Trigonal MgAu2ZnGa from first principles

MgAu2ZnGa was built from MgAu2ZnAl (P3m1) by replacing Al by Ga.

How was it computed?
The geometry is from r2SCAN (our DFT code, 500 eV cutoff) under symmetry constraints. Single-point runs followed with RPA@r2SCAN (VASP). Values from PBEsol (our DFT code) and the machine-learned potential PET-MAD-S 1.6 follow a separate relaxation.

Computing times, on virtual CPUs of a shared Intel Xeon server
Method | k-points | One run
r2SCAN (our DFT code) | 9×9×7 | 2.7 min on 1 CPU
PBEsol (our DFT code) | 9×9×7 | 85 s on 1 CPU
r2SCAN+SOC (our DFT code) | 9×9×7 | 2.6 min on 2 CPUs
RPA@r2SCAN (VASP) | n/a | not given
PET-MAD-S 1.6 | n/a | 1.9 s on 1 CPU
One run is the wall time to compute the 5-atom cell from scratch, at fixed geometry with those k-points, plus any analysis of its bands, orbitals and charges, which differs between methods. The RPA's time for a cell covers about twenty starts of its program, on the primitive cell and several k-meshes, which count as one run.

The RPA's numerical error is about 5 meV per atom in a crystal with a clear gap and 15 in one without, or at times three times that, so it doesn't resolve smaller differences. The density of states is a broadened average over interpolated bands, and can be 20% or more from the value at the Fermi level itself.

What does the calculation predict?
Property | r2SCAN | PBEsol | RPA@r2SCAN | PET-MAD-S 1.6
Formation energy (eV/atom) | −0.363 | −0.350 | −0.330 | −0.345
Volume per atom (Å³) | 18.24 | 18.03 | n/a | 18.25
Bulk modulus (GPa) | n/a | 93 | n/a | 84
Density of states at E_F (states/eV per atom) | 0.23 | 0.24 | n/a | n/a
Shear modulus (GPa) | n/a | 23 | n/a | 20
Debye temperature from elasticity (K) | n/a | 192 | n/a | 181
Highest phonon at Γ (cm⁻¹) | 273 | 279 | n/a | 274

It has no band gap in r2SCAN.

What is known of its stability?
At 0 K, r2SCAN finds no imaginary vibration at the zone centre.

Where are the atoms?
data_MgAu2ZnGa
_symmetry_space_group_name_H-M 'P3m1'
_symmetry_Int_Tables_number 156
_cell_length_a 4.518
_cell_length_b 4.518
_cell_length_c 5.157
_cell_angle_alpha 90
_cell_angle_beta 90
_cell_angle_gamma 120
loop_
_atom_site_label
_atom_site_fract_x
_atom_site_fract_y
_atom_site_fract_z
Mg1 0 0 0.006
Ga1 0.6667 0.3333 0.3578
Zn1 0.3333 0.6667 0.663
Au1 0.3333 0.6667 0.1739
Au2 0.6667 0.3333 0.843